Computed properties of FeBN2 (P-6m2)

The starting structure is that of BN (P6_3/mmc), with half of the B replaced by Fe in one ordered arrangement.

We optimised the atoms and lattice with plane-wave rVV10 in our DFT code, keeping the symmetry. For comparison we relaxed it with LDA (VASP).

Computing times, on virtual CPUs of a shared Intel Xeon (Granite Rapids) server
Method | k-points | One run
rVV10 (our DFT code) | 15×15×6 | 23 s on 1 CPU
LDA (VASP) | 15×15×6 | not given
r2SCAN (our DFT code) | 15×15×6 | 18 s on 1 CPU
One run is the wall time to compute the 4-atom cell from scratch, at fixed geometry with those k-points, plus any analysis of its bands, orbitals and charges, which differs between methods.

A machine-learned potential finds that this structure, once disturbed, distorts and gains at least 239 meV per atom. The density of states is a broadened average over interpolated bands, and can be 20% or more from the value at the Fermi level itself. The properties listed below are for a state with no moment on Fe. The Fermi velocity is from interpolated bands, which at times puts it 10 to 20% too low. The geometry comes from the rVV10 functional, which tends to make lattice constants too large, by up to about 3%.

The crystal is hexagonal, P-6m2 (No. 187), with a = 2.827 Å, c = 6.494 Å. Its sites are B 1b (0, 0, 1/2); N 1e (2/3, 1/3, 0), 1d (1/3, 2/3, 1/2); Fe 1a (0, 0, 0).

At 0 K, rVV10 finds it unstable, with imaginary vibration at the zone centre (down to 429i cm⁻¹).

Property | Method and value
Formation energy (eV/atom) | rVV10 gives 0.020, LDA gives −0.186
Volume per atom (Å³) | rVV10 gives 11.24, LDA gives 10.08
Density of states at E_F (states/eV per atom) | rVV10 gives 0.38, LDA gives 0.37
Highest phonon at Γ (cm⁻¹) | rVV10 gives 1123
Mean Fermi velocity (10⁵ m/s) | rVV10 gives 3.5, LDA gives 3.5

It has no band gap in rVV10, and the states at the Fermi level are mainly Fe d.